Relaxed structures: Ir7Cd

In Ir7Cd, a fraction x of the Cd atoms was replaced by Al. Every composition used one cell of 24 atoms with 3 of these sites, and the atoms and the lattice relaxed.

Ir7Cd (Immm), relaxed in r2SCAN (our DFT code):
{"group": "Immm", "cell": {"a": 5.493, "b": 5.498, "c": 7.771}, "sites": [["Cd", "2c", 0, 0, 0.5], ["Ir", "2a", 0, 0, 0], ["Ir", "2b", 0, 0.5, 0.5], ["Ir", "2d", 0, 0.5, 0], ["Ir", "8k", 0.25, 0.25, 0.25]]}

Ir7Cd (Immm), relaxed in PBEsol (VASP):
{"group": "Immm", "cell": {"a": 5.477, "b": 5.481, "c": 7.747}, "sites": [["Cd", "2c", 0, 0, 0.5], ["Ir", "2a", 0, 0, 0], ["Ir", "2b", 0, 0.5, 0.5], ["Ir", "2d", 0, 0.5, 0], ["Ir", "8k", 0.25, 0.25, 0.25]]}

Ir21AlCd2 (Immm), relaxed in PBEsol (VASP):
{"group": "Immm", "cell": {"a": 5.462, "b": 7.703, "c": 16.373}, "sites": [["Al", "2d", 0, 0.5, 0], ["Cd", "4j", 0, 0.5, 0.3344], ["Ir", "2a", 0, 0, 0], ["Ir", "2b", 0, 0.5, 0.5], ["Ir", "2c", 0, 0, 0.5], ["Ir", "4i", 0, 0, 0.1673], ["Ir", "4i", 0, 0, 0.332], ["Ir", "4j", 0, 0.5, 0.1631], ["Ir", "8k", 0.25, 0.25, 0.25], ["Ir", "16o", 0.2449, 0.2554, 0.0811]]}

Ir21Al2Cd (Immm), relaxed in PBEsol (VASP):
{"group": "Immm", "cell": {"a": 5.44, "b": 7.67, "c": 16.305}, "sites": [["Al", "4j", 0, 0.5, 0.1675], ["Cd", "2b", 0, 0.5, 0.5], ["Ir", "2a", 0, 0, 0], ["Ir", "2c", 0, 0, 0.5], ["Ir", "2d", 0, 0.5, 0], ["Ir", "4i", 0, 0, 0.1651], ["Ir", "4i", 0, 0, 0.3339], ["Ir", "4j", 0, 0.5, 0.3292], ["Ir", "8k", 0.25, 0.25, 0.25], ["Ir", "16o", 0.2448, 0.2556, 0.0859]]}

Ir7Al (Immm), relaxed in r2SCAN (our DFT code):
{"group": "Immm", "cell": {"a": 5.421, "b": 5.428, "c": 7.666}, "sites": [["Al", "2c", 0, 0, 0.5], ["Ir", "2a", 0, 0, 0], ["Ir", "2b", 0, 0.5, 0.5], ["Ir", "2d", 0, 0.5, 0], ["Ir", "8k", 0.25, 0.25, 0.25]]}

Ir7Al (Immm), relaxed in PBEsol (VASP):
{"group": "Immm", "cell": {"a": 5.408, "b": 5.414, "c": 7.647}, "sites": [["Al", "2c", 0, 0, 0.5], ["Ir", "2a", 0, 0, 0], ["Ir", "2b", 0, 0.5, 0.5], ["Ir", "2d", 0, 0.5, 0], ["Ir", "8k", 0.25, 0.25, 0.25]]}
